Crystal record: Zr4S2Se5Te (P3m1)

The starting structure is that of ZrSe2 (P-3m1), with 1/4 of the Se replaced by S and 1/8 of the Se replaced by Te in one ordered arrangement.

VASP relaxed the cell in r2SCAN+D3(BJ), with PBE PAW potentials (S, Se, Zr_sv, Te), a 450 eV cutoff, Gaussian smearing of 0.1 eV. That geometry also served for the hybrid HSE06+D3(BJ) (VASP). A copy was also relaxed with rev-vdW-DF2 (VASP).

Computing times, on virtual CPUs of a shared Intel Xeon server
Method | k-points | One run
r2SCAN+D3(BJ) (VASP) | 9×9×1 | not given
r2SCAN+D3(BJ) (GPAW) | 9×9×1 | 14 min on 8 CPUs
rev-vdW-DF2 (VASP) | 9×9×1 | not given
MS-B86bl (VASP) | 9×9×1 | not given
r2SCAN+rVV10 (VASP) | 9×9×1 | not given
HSE06+D3(BJ) (VASP) | 8×8×1 | not given
sX-LDA (VASP) | 8×8×1 | not given
One run is the wall time to compute the 12-atom cell from scratch, at fixed geometry with those k-points, plus any analysis of its bands, orbitals and charges, which differs between methods. HSE06+D3(BJ) (VASP) takes its exact exchange from every second k-point along each axis. sX-LDA (VASP) takes its exact exchange from every second k-point along each axis.

The formation energy's elemental references include the S8 molecule. HSE06+D3(BJ) tends to make a metal's bands too wide and its moments too large, so a GGA is often nearer to measurement. The density of states is a broadened average over interpolated bands, and can be 20% or more from the value at the Fermi level itself.

Property | r2SCAN+D3(BJ) | HSE06+D3(BJ) | rev-vdW-DF2
Formation energy (eV/atom) | −1.579 | n/a | −1.390
Volume per atom (Å³) | 25.42 | n/a | 24.99
Density of states within 0.4 eV of E_F (states/eV per atom) | 0.20 | 0.14 | 0.22

It has no band gap in r2SCAN+D3(BJ), and the states at the Fermi level are mainly Zr d. It has none in HSE06+D3(BJ) or sX-LDA either. The tight-binding model GFN1-xTB has no result, as it relaxes the parent to another structure.

The crystal is trigonal (P3m1). Its primitive cell in POSCAR format:
Zr4S2Se5Te
1.0
1.8878 3.2698 0
-3.7756 0 0
0 0 24.7063
S Se Zr Te
2 5 4 1
Direct
0.6667 0.3333 0.694
0.6667 0.3333 0.9358
0.6667 0.3333 0.1781
0.3333 0.6667 0.0556
0.6667 0.3333 0.4449
0.3333 0.6667 0.5723
0.3333 0.6667 0.8138
0 0 0.9909
0 0 0.2397
0 0 0.5087
0 0 0.7492
0.3333 0.6667 0.3169